Crystal record: Ti4TaCo5 (P4/mmm)

The starting structure is a calculated one from the Alexandria database (agm003638648).

Our DFT code relaxed the cell in r2SCAN, with our DFT code's soft PAW datasets, plane waves to 500 eV, Gaussian smearing of 0.1 eV. That geometry also served for BEEF-vdW (VASP). A copy was also relaxed with PBEsol (our DFT code) and the machine-learned potential PET-OMat-S.

Computing times, on virtual CPUs of a shared AMD EPYC server
Method | k-points | One run
r2SCAN (our DFT code) | 11×11×2 | 68 s on 2 CPUs
r2SCAN (VASP) | 11×11×2 | not given
PBEsol (our DFT code) | 11×11×2 | 45 s on 2 CPUs
BEEF-vdW (VASP) | 11×11×2 | not given
r2SCAN (our DFT code, second run) | 11×11×2 | 77 s on 1 CPU
PET-OMat-S | n/a | under 1 s on 1 CPU
One run is the wall time to compute the 10-atom cell from scratch, at fixed geometry with those k-points, plus any analysis of its bands, orbitals and charges, which differs between methods.

r2SCAN tends to overstate a metal's moments. BEEF-vdW is a GGA with nonlocal correlation for dispersion forces, fitted with surface chemistry in mind. The density of states is a broadened average over interpolated bands, and can be 20% or more from the value at the Fermi level itself. Bulk Ti4TaCo5 was computed with parallel spins. At its relaxed geometry under PBEsol, one antiparallel start ends within 15 meV per magnetic atom, so the true order is left open. That test may not hold for r2SCAN, which finds much larger moments.

Tetragonal, P4/mmm (No. 123), with a = 3.008 Å, c = 15.011 Å
Ti 2g (0, 0, 0.2031), 2g (0, 0, 0.4010)
Co 1d (1/2, 1/2, 1/2), 2h (1/2, 1/2, 0.1053), 2h (1/2, 1/2, 0.3022)
Ta 1a (0, 0, 0)

Property | r2SCAN | PBEsol | PET-OMat-S | BEEF-vdW
Formation energy (eV/atom) | −0.386 | −0.365 | −0.345 | n/a
Spin moment per atom (μB) | 0.56 | 0.23 | n/a | 0.53
Volume per atom (Å³) | 13.58 | 12.84 | 13.38 | n/a
Bulk modulus (GPa) | n/a | n/a | 159 | n/a
Density of states at E_F (states/eV per atom) | 0.58 | 0.98 | n/a | 0.91

It has no band gap in r2SCAN. The hybrid HSE06 in our DFT code has no result, as its electronic state failed the program's own checks. The hybrid HISS in our DFT code has no result, as its electronic state failed the program's own checks.

At 0 K, PET-OMat-S finds no imaginary vibration in a supercell of 40 atoms.